Crystal record: AgAlTe2 (P42/m)

This crystal was built from AgAlSe2 (P42/m) by replacing Se by Te.

How was it computed?
Structure relaxed by HSE06 in our DFT code. Relaxed separately: r2SCAN (our DFT code) and the machine-learned potential MACE-MPA-0.

Computing times, on virtual CPUs of a shared AMD EPYC server
Method | k-points | One run
HSE06 (our DFT code) | 5×5×5 | 1.7 min on 6 CPUs
r2SCAN (our DFT code) | 5×5×5 | 56 s on 1 CPU
TPSS (VASP) | 5×5×5 | not given
r2SCAN0 (VASP) | 3×3×3 | not given
MACE-MPA-0 | n/a | under 1 s on 1 CPU
One run is the wall time to compute the 8-atom cell from scratch, at fixed geometry with those k-points, plus any analysis of its bands, orbitals and charges, which differs between methods. Semilocal runs correct the energies, forces and stresses of r2SCAN0 (VASP) for a coarse k-mesh, and a single run's time leaves them out.

Spin-orbit coupling is left out of the properties listed below, though the crystal holds Te.

Where are the atoms?
The crystal is tetragonal (P42/m). Its primitive cell in JSON:
{"lattice_angstrom": [[6.841, 0.0, 0.0], [0.0, 6.841, 0.0], [0.0, 0.0, 6.6524]], "species": ["Al", "Al", "Te", "Te", "Te", "Te", "Ag", "Ag"], "fractional": [[0.0, 0.0, 0.25], [0.0, 0.0, 0.75], [0.2336, 0.1882, 0.0], [0.7664, 0.8118, 0.0], [0.8118, 0.2336, 0.5], [0.1882, 0.7664, 0.5], [0.0, 0.5, 0.0], [0.5, 0.0, 0.5]]}

What does the calculation predict?
Band gap (eV): HSE06 gives 2.95, r2SCAN gives 2.21
Formation energy (eV/atom): HSE06 gives −0.434, r2SCAN gives −0.356, MACE-MPA-0 gives −0.345
Volume per atom (Å³): HSE06 gives 38.92, r2SCAN gives 36.20, MACE-MPA-0 gives 38.21
Bulk modulus (GPa): MACE-MPA-0 gives 10

In HSE06 the gap is indirect. PBEsol+D3(BJ) in the program GPAW disagrees on the volume per atom, giving 29.04 Å³. Local-orbital WC in the program SIESTA disagrees on the formation energy, giving −0.161 eV/atom.

What has been measured?
A sample of this composition has been made, with a cell that fits I-42d (quoted by Yuan et al., 2023).

What is known of its stability?
At 0 K, HSE06 finds no imaginary vibration at the zone centre, though PBEsol in our DFT code finds a vibration that is very soft or unstable.